Relaxed structures: HfTiSe4

In HfTiSe4, one Se atom in 16 (next to 3 Ti) was replaced by S, Br or Bi. All runs used one cell of 24 atoms, in which the atoms and the lattice relaxed.

HfTiSe4 (P-3m1), relaxed in r2SCAN+D3(BJ) (VASP):
{"group": "P-3m1", "cell": {"a": 3.653, "c": 12.2}, "sites": [["Hf", "1b", 0, 0, 0.5], ["Se", "2d", "1/3", "2/3", 0.3694], ["Se", "2d", "1/3", "2/3", 0.8792], ["Ti", "1a", 0, 0, 0]]}

S substituting for Se (next to 3 Ti) in HfTiSe4 (P-3m1), 1 in 16, relaxed in r2SCAN+D3(BJ) (VASP):
{"group": "P3m1", "cell": {"a": 7.289, "c": 12.168}, "sites": [["Hf", "1b", "1/3", "2/3", 0.499], ["Hf", "3d", 0.3333, 0.1666, 0.4997], ["S", "1a", 0, 0, 0.1083], ["Se", "1a", 0, 0, 0.631], ["Se", "1c", "2/3", "1/3", 0.3688], ["Se", "1c", "2/3", "1/3", 0.8812], ["Se", "3d", 0.0004, 0.5002, 0.6305], ["Se", "3d", 0.1663, 0.3326, 0.3682], ["Se", "3d", 0.1674, 0.3349, 0.8796], ["Se", "3d", 0.5003, 0.0006, 0.1228], ["Ti", "1b", "1/3", "2/3", 0.0017], ["Ti", "3d", 0.329, 0.1645, 0.0026]]}

S substituting for Se (next to 3 Ti) in HfTiSe4 (P-3m1), 1 in 16, relaxed in PBE+D3(BJ) (VASP):
{"group": "P3m1", "cell": {"a": 7.195, "c": 11.862}, "sites": [["Hf", "1b", "1/3", "2/3", 0.4992], ["Hf", "3d", 0.3333, 0.1666, 0.4997], ["S", "1a", 0, 0, 0.1137], ["Se", "1a", 0, 0, 0.6379], ["Se", "1c", "2/3", "1/3", 0.3621], ["Se", "1c", "2/3", "1/3", 0.8759], ["Se", "3d", 0.0002, 0.5001, 0.6374], ["Se", "3d", 0.1663, 0.3326, 0.3615], ["Se", "3d", 0.1674, 0.3347, 0.8737], ["Se", "3d", 0.5003, 0.0007, 0.1283], ["Ti", "1b", "1/3", "2/3", 0.0015], ["Ti", "3d", 0.3282, 0.1641, 0.0027]]}

Br substituting for Se (next to 3 Ti) in HfTiSe4 (P-3m1), 1 in 16, relaxed in r2SCAN+D3(BJ) (VASP):
{"group": "P3m1", "cell": {"a": 7.314, "c": 12.257}, "sites": [["Br", "1a", 0, 0, 0.1259], ["Hf", "1b", "1/3", "2/3", 0.5016], ["Hf", "3d", 0.3334, 0.1667, 0.5011], ["Se", "1a", 0, 0, 0.6307], ["Se", "1c", "2/3", "1/3", 0.3711], ["Se", "1c", "2/3", "1/3", 0.874], ["Se", "3d", 0.1649, 0.3299, 0.8802], ["Se", "3d", 0.167, 0.334, 0.3714], ["Se", "3d", 0.5, 0.0001, 0.631], ["Se", "3d", 0.5006, 0.0012, 0.1192], ["Ti", "1b", "1/3", "2/3", 0.9956], ["Ti", "3d", 0.3472, 0.1736, 0.9975]]}

Br substituting for Se (next to 3 Ti) in HfTiSe4 (P-3m1), 1 in 16, relaxed in PBE+D3(BJ) (VASP):
{"group": "P3m1", "cell": {"a": 7.23, "c": 12.001}, "sites": [["Br", "1a", 0, 0, 0.1289], ["Hf", "1b", "1/3", "2/3", 0.5022], ["Hf", "3d", 0.3333, 0.1667, 0.5012], ["Se", "1a", 0, 0, 0.6368], ["Se", "1c", "2/3", "1/3", 0.3653], ["Se", "1c", "2/3", "1/3", 0.8692], ["Se", "3d", 0.165, 0.3301, 0.875], ["Se", "3d", 0.1673, 0.3346, 0.3659], ["Se", "3d", 0.5002, 0.0003, 0.6372], ["Se", "3d", 0.5006, 0.0011, 0.1241], ["Ti", "1b", "1/3", "2/3", 0.9961], ["Ti", "3d", 0.3464, 0.1732, 0.9972]]}

Bi substituting for Se (next to 3 Ti) in HfTiSe4 (P-3m1), 1 in 16, relaxed in r2SCAN+D3(BJ) (VASP):
{"group": "P3m1", "cell": {"a": 7.308, "c": 12.353}, "sites": [["Bi", "1a", 0, 0, 0.1484], ["Hf", "1b", "1/3", "2/3", 0.5021], ["Hf", "3d", 0.3337, 0.1669, 0.5033], ["Se", "1a", 0, 0, 0.6316], ["Se", "1c", "2/3", "1/3", 0.3736], ["Se", "1c", "2/3", "1/3", 0.8699], ["Se", "3d", 0.001, 0.5005, 0.1163], ["Se", "3d", 0.0011, 0.5005, 0.6317], ["Se", "3d", 0.1662, 0.3324, 0.8777], ["Se", "3d", 0.1664, 0.3327, 0.3737], ["Ti", "1b", "1/3", "2/3", 0.9979], ["Ti", "3d", 0.3434, 0.1717, 0.9894]]}

Bi substituting for Se (next to 3 Ti) in HfTiSe4 (P-3m1), 1 in 16, relaxed in PBE+D3(BJ) (VASP):
{"group": "P3m1", "cell": {"a": 7.213, "c": 12.076}, "sites": [["Bi", "1a", 0, 0, 0.1538], ["Hf", "1b", "1/3", "2/3", 0.5012], ["Hf", "3d", 0.334, 0.167, 0.5034], ["Se", "1a", 0, 0, 0.6378], ["Se", "1c", "2/3", "1/3", 0.3672], ["Se", "1c", "2/3", "1/3", 0.8642], ["Se", "3d", 0.0009, 0.5004, 0.122], ["Se", "3d", 0.002, 0.501, 0.6377], ["Se", "3d", 0.1659, 0.3319, 0.3668], ["Se", "3d", 0.1659, 0.3319, 0.8731], ["Ti", "1b", "1/3", "2/3", 0.9971], ["Ti", "3d", 0.3457, 0.1729, 0.9899]]}
